Computed properties of CeNiAs (P63/mmc)

The starting structure is that of CePdSb (P6_3mc), with Sb replaced by As and Pd replaced by Ni.

Method
We optimised the atoms and lattice with plane-wave PBEsol in our DFT code, keeping the symmetry. We then ran r2SCAN (our DFT code) on the result. For comparison we relaxed it with the machine-learned potential SevenNet-0.

Computing times, on virtual CPUs of a shared Intel Xeon (Granite Rapids) server
Method | k-points | One run
PBEsol (our DFT code) | 10×10×5 | 53 s on 6 CPUs
r2SCAN (our DFT code) | 10×10×5 | 5.3 min on 1 CPU
SevenNet-0 | n/a | under 1 s on 1 CPU
One run is the wall time to compute the 6-atom cell from scratch, at fixed geometry with those k-points, plus any analysis of its bands, orbitals and charges, which differs between methods.

The density of states is a broadened average over interpolated bands, and can be 20% or more from the value at the Fermi level itself. The orbitals' densities at the program's own Fermi level add up to more than the PBEsol density of states. Two such values in three are over 10% too low, and some by half. The spins were started parallel, and another order may lie lower.

Structure
data_CeNiAs
_symmetry_space_group_name_H-M 'P63/mmc'
_symmetry_Int_Tables_number 194
_cell_length_a 4.039
_cell_length_b 4.039
_cell_length_c 7.868
_cell_angle_alpha 90
_cell_angle_beta 90
_cell_angle_gamma 120
loop_
_atom_site_label
_atom_site_fract_x
_atom_site_fract_y
_atom_site_fract_z
Ni1 0.6667 0.3333 0.25
As1 0.3333 0.6667 0.25
Ce1 0 0 0

Properties
Property | PBEsol | SevenNet-0 | r2SCAN
Formation energy (eV/atom) | −1.007 | −1.057 | n/a
Spin moment per atom (μB) | 0.25 | n/a | 0.32
Volume per atom (Å³) | 18.52 | 19.36 | n/a
Bulk modulus (GPa) | 116 | 104 | n/a
Density of states at E_F (states/eV per atom) | 1.67 | n/a | 0.86
Shear modulus (GPa) | 54 | 27 | n/a
Debye temperature from elasticity (K) | 322 | 232 | n/a
Highest phonon at Γ (cm⁻¹) | 273 | 249 | n/a

It has no band gap in PBEsol, and the states at the Fermi level are mainly Ce f. In GPAW, PBEsol gives a density of states at E_F of 1.95 states/eV per atom.

Stability
At 0 K, PBEsol finds no imaginary vibration at the zone centre.